Relaxed structures: In2Se

Films of In2Se with (001) faces were cut to different thicknesses. Each has the bulk's composition, and bare surfaces. The in-plane lattice was held at the bulk's, and all atoms relaxed.

In2Se (Cmcm), relaxed in r2SCAN:
{"group": "Cmcm", "cell": {"a": 4.122, "b": 12.823, "c": 6.093}, "sites": [["In", "4c", 0, 0.0161, 0.75], ["In", "4c", 0, 0.3326, 0.75], ["Se", "4c", 0, 0.3231, 0.25]]}

In2Se (Cmcm), relaxed in PBEsol:
{"group": "Cmcm", "cell": {"a": 4.069, "b": 12.734, "c": 5.99}, "sites": [["In", "4c", 0, 0.018, 0.75], ["In", "4c", 0, 0.3354, 0.75], ["Se", "4c", 0, 0.3225, 0.25]]}

The (001) surface of In2Se (Cmcm), 6.0 Å film, relaxed in r2SCAN:
6
Lattice="6.7347 -0.0036 0 -1.2589 3.9244 0 0 0 16.0008" pbc="T T F"
In 1.471 2.636 6.462
In 5.266 3.853 6.535
Se 4.118 1.321 6.627
Se 1.358 2.6 9.374
In 0.21 0.067 9.466
In 4.005 1.285 9.538

The (001) surface of In2Se (Cmcm), 6.0 Å film, relaxed in PBEsol:
6
Lattice="6.6826 0.0065 0 -1.2433 3.8757 0 0 0 16.0008" pbc="T T F"
Se 3.982 1.277 6.538
In 1.358 2.573 6.578
In 5.157 3.792 6.574
In 0.283 0.091 9.427
In 4.081 1.309 9.423
Se 1.458 2.605 9.463

The (001) surface of In2Se (Cmcm), 9.0 Å film, relaxed in r2SCAN:
9
Lattice="6.7347 -0.0036 0 -1.2589 3.9244 0 0 0 19.0017" pbc="T T F"
Se 4.046 1.298 6.271
In 1.465 2.634 6.44
In 5.195 3.831 6.583
In 0.173 0.056 9.501
In 4.043 1.297 9.501
Se 1.393 2.611 9.501
In 5.195 3.831 12.419
In 1.465 2.634 12.562
Se 4.046 1.298 12.731

The (001) surface of In2Se (Cmcm), 9.0 Å film, relaxed in PBEsol:
9
Lattice="6.6826 0.0065 0 -1.2433 3.8757 0 0 0 19.0017" pbc="T T F"
Se 3.972 1.274 6.303
In 1.416 2.592 6.522
In 5.129 3.783 6.628
In 0.245 0.079 9.501
In 4.097 1.314 9.501
Se 1.467 2.608 9.501
In 5.129 3.783 12.374
In 1.416 2.592 12.479
Se 3.972 1.274 12.699

The (001) surface of In2Se (Cmcm), 12.0 Å film, relaxed in r2SCAN:
12
Lattice="6.7347 -0.0036 0 -1.2589 3.9244 0 0 0 22.0025" pbc="T T F"
Se 3.828 1.228 6.148
In 1.145 2.531 6.214
In 4.986 3.764 6.575
In 3.778 1.212 9.052
Se 1.178 2.542 9.075
In 5.404 3.898 9.566
In 0.072 0.023 12.436
Se 4.298 1.379 12.927
In 1.698 2.709 12.95
In 0.49 0.157 15.427
In 4.331 1.389 15.788
Se 1.648 2.693 15.855

The (001) surface of In2Se (Cmcm), 12.0 Å film, relaxed in PBEsol:
12
Lattice="6.6826 0.0065 0 -1.2433 3.8757 0 0 0 22.0025" pbc="T T F"
Se 3.817 1.225 6.187
In 1.173 2.514 6.332
In 4.979 3.734 6.63
In 3.808 1.222 9.106
Se 1.209 2.525 9.182
In 5.41 3.873 9.58
In 0.029 0.009 12.423
Se 4.231 1.357 12.82
In 1.631 2.661 12.897
In 0.461 0.148 15.372
In 4.266 1.369 15.671
Se 1.622 2.658 15.815

The (001) surface of In2Se (Cmcm), 15.0 Å film, relaxed in r2SCAN:
15
Lattice="6.7347 -0.0036 0 -1.2589 3.9244 0 0 0 25.0034" pbc="T T F"
Se 4.036 1.295 6.159
In 1.398 2.613 6.274
In 5.186 3.828 6.622
In 4.046 1.298 9.194
Se 1.432 2.624 9.212
In 0.175 0.056 9.601
Se 4.038 1.296 12.502
In 1.536 2.657 12.502
In 5.328 3.873 12.502
In 0.175 0.056 15.402
In 4.046 1.298 15.809
Se 1.432 2.624 15.791
In 5.186 3.828 18.382
In 1.398 2.613 18.729
Se 4.036 1.295 18.845

The (001) surface of In2Se (Cmcm), 15.0 Å film, relaxed in PBEsol:
15
Lattice="6.6826 0.0065 0 -1.2433 3.8757 0 0 0 25.0034" pbc="T T F"
Se 4 1.283 6.221
In 1.391 2.584 6.386
In 5.151 3.79 6.702
In 4.048 1.299 9.261
Se 1.437 2.598 9.293
In 0.201 0.064 9.644
Se 3.988 1.279 12.502
In 1.471 2.609 12.502
In 5.248 3.821 12.502
In 0.201 0.064 15.36
In 4.048 1.299 15.742
Se 1.437 2.598 15.71
In 5.151 3.79 18.301
In 1.391 2.584 18.617
Se 4 1.283 18.782
